Monoclinic In4P2AsSb from first principles

This crystal was built from Ga4P2AsSb (Pmm2; itself made from GaAs by substitution) by replacing Ga by In, then rearranging the P and As atoms into a pattern of space group C2.

How was it computed?
We optimised the atoms and lattice with plane-wave r2SCAN in VASP, keeping the symmetry. For comparison we relaxed it with PBE (VASP) and the machine-learned potential PET-OMat-S.

Computing times, on virtual CPUs of a shared server
Method | k-points | One run
r2SCAN (VASP) | 5×5×5 | not given
r2SCAN (GPAW) | 5×5×5 | 39 min on 8 CPUs
PBE (VASP) | 5×5×5 | not given
LAK (VASP) | 5×5×5 | not given
PET-OMat-S | n/a | under 1 s on 1 CPU
One run is the wall time to compute the 16-atom cell from scratch, at fixed geometry with those k-points, plus any analysis of its bands, orbitals and charges, which differs between methods.

The formation energy's elemental references include orthorhombic P.

Where are the atoms?
The crystal is monoclinic (C2). Its primitive cell in POSCAR format:
In4P2AsSb
1.0
4.3261 0 -4.3263
4.3268 0 4.327
-4.3265 -12.2286 -0.0003
P As In Sb
4 2 8 2
Direct
0.5659 0.0659 0.6317
0.1831 0.1831 0.8663
0.6849 0.6849 0.8699
0.9458 0.9458 0.3916
0.0658 0.5658 0.6315
0.4452 0.4452 0.3903
0.9973 0.9924 0.9849
0.4876 0.4925 0.9849
0.8691 0.3732 0.7516
0.3826 0.8784 0.7516
0.7551 0.765 0.5116
0.2564 0.2465 0.5116
0.6436 0.1316 0.2702
0.1266 0.6386 0.2702
0.3148 0.8148 0.1296
0.8128 0.3128 0.1256

What is known of its stability?
At 0 K, local-orbital PBE in the program CP2K finds no imaginary vibration at the zone centre.

What does the calculation predict?
Method | Band gap (eV) | Formation energy (eV/atom) | Volume per atom (Å³) | Bulk modulus (GPa)
r2SCAN | 0.22 | −0.313 | 28.61 | n/a
PBE | 0.00 | −0.179 | 29.56 | n/a
PET-OMat-S | n/a | −0.174 | 29.60 | 48

The r2SCAN gap is so narrow that the bands may be crossed or inverted. LAK in the program VASP disagrees on the band gap, giving 0.61 eV.